Relaxed structures: WMoSi4

In WMoSi4, every Mo atom was replaced by Ti, V or Nb. Each began in the structure of WMoSi4, and the atoms and the lattice relaxed within its symmetry.

WMoSi4 (P4/nmm), relaxed in LDA (VASP):
{"group": "P4/nmm", "origin": 2, "cell": {"a": 3.186, "c": 15.587}, "sites": [["Mo", "2c", 0.25, 0.25, 0.1249], ["Si", "2c", 0.25, 0.25, 0.2918], ["Si", "2c", 0.25, 0.25, 0.4577], ["Si", "2c", 0.25, 0.25, 0.793], ["Si", "2c", 0.25, 0.25, 0.9575], ["W", "2c", 0.25, 0.25, 0.6251]]}

WMoSi4 (P4/nmm), relaxed in r2SCAN-L (VASP):
{"group": "P4/nmm", "origin": 2, "cell": {"a": 3.216, "c": 15.655}, "sites": [["Mo", "2c", 0.25, 0.25, 0.1251], ["Si", "2c", 0.25, 0.25, 0.2921], ["Si", "2c", 0.25, 0.25, 0.4576], ["Si", "2c", 0.25, 0.25, 0.793], ["Si", "2c", 0.25, 0.25, 0.9574], ["W", "2c", 0.25, 0.25, 0.625]]}

WMoSi4 (P4/nmm), relaxed in r2SCAN+SOC (our DFT code):
{"group": "P4/nmm", "origin": 2, "cell": {"a": 3.206, "c": 15.62}, "sites": [["Mo", "2c", 0.25, 0.25, 0.1251], ["Si", "2c", 0.25, 0.25, 0.2921], ["Si", "2c", 0.25, 0.25, 0.4576], ["Si", "2c", 0.25, 0.25, 0.7929], ["Si", "2c", 0.25, 0.25, 0.9574], ["W", "2c", 0.25, 0.25, 0.6249]]}

WMoSi4 (P4/nmm), relaxed in HSE06 (our DFT code):
{"group": "P4/nmm", "origin": 2, "cell": {"a": 3.199, "c": 15.595}, "sites": [["Mo", "2c", 0.25, 0.25, 0.1249], ["Si", "2c", 0.25, 0.25, 0.2923], ["Si", "2c", 0.25, 0.25, 0.4573], ["Si", "2c", 0.25, 0.25, 0.7933], ["Si", "2c", 0.25, 0.25, 0.9571], ["W", "2c", 0.25, 0.25, 0.6251]]}

WMoSi4 (P4/nmm), relaxed in HSE03 (our DFT code):
{"group": "P4/nmm", "origin": 2, "cell": {"a": 3.201, "c": 15.607}, "sites": [["Mo", "2c", 0.25, 0.25, 0.1249], ["Si", "2c", 0.25, 0.25, 0.2922], ["Si", "2c", 0.25, 0.25, 0.4573], ["Si", "2c", 0.25, 0.25, 0.7933], ["Si", "2c", 0.25, 0.25, 0.9571], ["W", "2c", 0.25, 0.25, 0.6251]]}

WTiSi4 (P4/nmm), relaxed in r2SCAN+SOC (our DFT code):
{"group": "P4/nmm", "origin": 2, "cell": {"a": 3.197, "c": 16.092}, "sites": [["Si", "2c", 0.25, 0.25, 0.295], ["Si", "2c", 0.25, 0.25, 0.4583], ["Si", "2c", 0.25, 0.25, 0.7853], ["Si", "2c", 0.25, 0.25, 0.9614], ["Ti", "2c", 0.25, 0.25, 0.1286], ["W", "2c", 0.25, 0.25, 0.6215]]}

WTiSi4 (P4/nmm), relaxed in HSE06 (our DFT code):
{"group": "P4/nmm", "origin": 2, "cell": {"a": 3.189, "c": 16.104}, "sites": [["Si", "2c", 0.25, 0.25, 0.2955], ["Si", "2c", 0.25, 0.25, 0.4583], ["Si", "2c", 0.25, 0.25, 0.7849], ["Si", "2c", 0.25, 0.25, 0.9616], ["Ti", "2c", 0.25, 0.25, 0.1285], ["W", "2c", 0.25, 0.25, 0.6215]]}

WTiSi4 (P4/nmm), relaxed in HSE03 (our DFT code):
{"group": "P4/nmm", "origin": 2, "cell": {"a": 3.191, "c": 16.117}, "sites": [["Si", "2c", 0.25, 0.25, 0.2954], ["Si", "2c", 0.25, 0.25, 0.4583], ["Si", "2c", 0.25, 0.25, 0.7849], ["Si", "2c", 0.25, 0.25, 0.9615], ["Ti", "2c", 0.25, 0.25, 0.1286], ["W", "2c", 0.25, 0.25, 0.6215]]}

WVSi4 (P4/nmm), relaxed in PBEsol (our DFT code):
{"group": "P4/nmm", "origin": 2, "cell": {"a": 3.161, "c": 15.558}, "sites": [["Si", "2c", 0.25, 0.25, 0.2871], ["Si", "2c", 0.25, 0.25, 0.4572], ["Si", "2c", 0.25, 0.25, 0.7976], ["Si", "2c", 0.25, 0.25, 0.9584], ["V", "2c", 0.25, 0.25, 0.1238], ["W", "2c", 0.25, 0.25, 0.6262]]}

WVSi4 (P4/nmm), relaxed in r2SCAN+SOC (our DFT code):
{"group": "P4/nmm", "origin": 2, "cell": {"a": 3.169, "c": 15.538}, "sites": [["Si", "2c", 0.25, 0.25, 0.2873], ["Si", "2c", 0.25, 0.25, 0.4571], ["Si", "2c", 0.25, 0.25, 0.7974], ["Si", "2c", 0.25, 0.25, "23/24"], ["V", "2c", 0.25, 0.25, 0.1239], ["W", "2c", 0.25, 0.25, 0.626]]}

WVSi4 (P4/nmm), relaxed in HSE06 (our DFT code):
{"group": "P4/nmm", "origin": 2, "cell": {"a": 3.162, "c": 15.513}, "sites": [["Si", "2c", 0.25, 0.25, 0.2874], ["Si", "2c", 0.25, 0.25, 0.457], ["Si", "2c", 0.25, 0.25, 0.7979], ["Si", "2c", 0.25, 0.25, 0.958], ["V", "2c", 0.25, 0.25, 0.1237], ["W", "2c", 0.25, 0.25, 0.6262]]}

WVSi4 (P4/nmm), relaxed in HSE03 (our DFT code):
{"group": "P4/nmm", "origin": 2, "cell": {"a": 3.164, "c": 15.527}, "sites": [["Si", "2c", 0.25, 0.25, 0.2873], ["Si", "2c", 0.25, 0.25, 0.457], ["Si", "2c", 0.25, 0.25, 0.7979], ["Si", "2c", 0.25, 0.25, 0.9581], ["V", "2c", 0.25, 0.25, 0.1237], ["W", "2c", 0.25, 0.25, 0.6262]]}

WNbSi4 (P4/nmm), relaxed in PBEsol (our DFT code):
{"group": "P4/nmm", "origin": 2, "cell": {"a": 3.224, "c": 16.032}, "sites": [["Nb", "2c", 0.25, 0.25, 0.1283], ["Si", "2c", 0.25, 0.25, 0.296], ["Si", "2c", 0.25, 0.25, 0.4586], ["Si", "2c", 0.25, 0.25, 0.7867], ["Si", "2c", 0.25, 0.25, 0.9589], ["W", "2c", 0.25, 0.25, 0.6215]]}

WNbSi4 (P4/nmm), relaxed in LDA (VASP):
{"group": "P4/nmm", "origin": 2, "cell": {"a": 3.216, "c": 15.988}, "sites": [["Nb", "2c", 0.25, 0.25, 0.1284], ["Si", "2c", 0.25, 0.25, 0.2963], ["Si", "2c", 0.25, 0.25, 0.4585], ["Si", "2c", 0.25, 0.25, 0.7866], ["Si", "2c", 0.25, 0.25, 0.9588], ["W", "2c", 0.25, 0.25, 0.6215]]}

WNbSi4 (P4/nmm), relaxed in r2SCAN-L (VASP):
{"group": "P4/nmm", "origin": 2, "cell": {"a": 3.244, "c": 16.046}, "sites": [["Nb", "2c", 0.25, 0.25, 0.1284], ["Si", "2c", 0.25, 0.25, 0.2962], ["Si", "2c", 0.25, 0.25, 0.4584], ["Si", "2c", 0.25, 0.25, 0.7866], ["Si", "2c", 0.25, 0.25, 0.9589], ["W", "2c", 0.25, 0.25, 0.6215]]}

WNbSi4 (P4/nmm), relaxed in r2SCAN+SOC (our DFT code):
{"group": "P4/nmm", "origin": 2, "cell": {"a": 3.236, "c": 16.027}, "sites": [["Nb", "2c", 0.25, 0.25, 0.1285], ["Si", "2c", 0.25, 0.25, 0.2965], ["Si", "2c", 0.25, 0.25, 0.4585], ["Si", "2c", 0.25, 0.25, 0.7863], ["Si", "2c", 0.25, 0.25, 0.9589], ["W", "2c", 0.25, 0.25, 0.6213]]}

WNbSi4 (P4/nmm), relaxed in HSE06 (our DFT code):
{"group": "P4/nmm", "origin": 2, "cell": {"a": 3.228, "c": 16.011}, "sites": [["Nb", "2c", 0.25, 0.25, 0.1283], ["Si", "2c", 0.25, 0.25, 0.2965], ["Si", "2c", 0.25, 0.25, 0.4585], ["Si", "2c", 0.25, 0.25, 0.7869], ["Si", "2c", 0.25, 0.25, 0.9586], ["W", "2c", 0.25, 0.25, 0.6215]]}

WNbSi4 (P4/nmm), relaxed in HSE03 (our DFT code):
{"group": "P4/nmm", "origin": 2, "cell": {"a": 3.23, "c": 16.025}, "sites": [["Nb", "2c", 0.25, 0.25, 0.1283], ["Si", "2c", 0.25, 0.25, 0.2965], ["Si", "2c", 0.25, 0.25, 0.4585], ["Si", "2c", 0.25, 0.25, 0.7868], ["Si", "2c", 0.25, 0.25, 0.9587], ["W", "2c", 0.25, 0.25, 0.6215]]}
